Tetragonal GaVO4 from first principles

GaVO4 was modelled from ScVO4 (I41/amd) by replacing Sc by Ga.

How was it computed?
VASP relaxed the cell in HSE06, with PBE PAW potentials (O, V_sv, Ga_d), a 520 eV cutoff, Gaussian smearing of 0.02 eV, 25% exact exchange screened at 0.2 1/Å, and energies, forces and stresses corrected to twice the k-points along each axis by r2SCAN's change. A copy was also relaxed with r2SCAN (VASP) and the machine-learned potential PET-MAD-S 1.6+D3(BJ).

Computing times, on virtual CPUs of a shared AMD EPYC server
Method | k-points | One run
HSE06 (VASP) | 2×2×2 | 9.2 min on 2 CPUs
r2SCAN (VASP) | 6×6×6 | 3.4 min on 2 CPUs
MS-PBEl (VASP) | 6×6×6 | 5.6 min on 1 CPU
MS2 (VASP) | 6×6×6 | 3.6 min on 2 CPUs
N12-SX (VASP) | 3×3×3 | 3.6 min on 16 CPUs
PET-MAD-S 1.6+D3(BJ) | n/a | under 1 s on 1 CPU
One run is the wall time to compute the 12-atom cell from scratch, at fixed geometry with those k-points, plus any analysis of its bands, orbitals and charges, which differs between methods. Semilocal runs correct the energies, forces and stresses of HSE06 (VASP) for a coarse k-mesh, and a single run's time leaves them out.

The cell's proportions changed by 58% as it relaxed. To within 0.02 Å, the relaxed crystal has the higher symmetry Fd-3m. In a test of crystals so near a higher symmetry, about one in twenty had stopped over 1 meV per atom short of its minimum. Optical values are for the mean permittivity over polarisations, from direct transitions, broadened by 0.1 eV or more, and lack excitons, local fields and phonons. They have a k-mesh of their own (12×12×12), which can leave them a few per cent off. For HSE06 they come from its own bands, often on a coarser mesh. The onset of absorption is not the band gap. In tests on known crystals, it was typically 23% too low in PBEsol and 8% too low in r2SCAN, but 9% too high with the hybrid HSE06. In tests on transparent crystals, the index at 589 nm was typically 11% too high in PBEsol and 6% too high in r2SCAN, and 3 or 4% off with the hybrid HSE06. The HSE06 k-mesh is coarse, which can put its gap about 0.1 eV off.

What does the calculation predict?
Property | HSE06 | r2SCAN | PET-MAD-S 1.6+D3(BJ)
Band gap (eV) | 4.66 | 3.39 | n/a
Formation energy (eV/atom) | −2.108 | −2.226 | n/a
Volume per atom (Å³) | 11.44 | 11.56 | 11.37
Onset of strong absorption (10 per μm), in eV | 4.96 | 3.66 | n/a
Reflectance at 589 nm (%) | 12.6 | 16.7 | n/a

In HSE06 the gap is indirect; the valence edge is mainly O p. The Bethe-Salpeter method HSE06+BSE in the program VASP has no result, as it failed a test of convergence.

What is known of its stability?
At 0 K, PBEsol in the program VASP finds no imaginary vibration at the zone centre.

Where are the atoms?
{"space_group": "I41/amd (No. 141, origin choice 1)", "abc_angstrom": [5.789, 5.789, 8.193], "angles": [90, 90, 90], "sites": [["O", "16h", 0.2601, 0, 0.1304], ["Ga", "4a", 0, 0, 0], ["V", "4b", 0, 0, 0.5]]}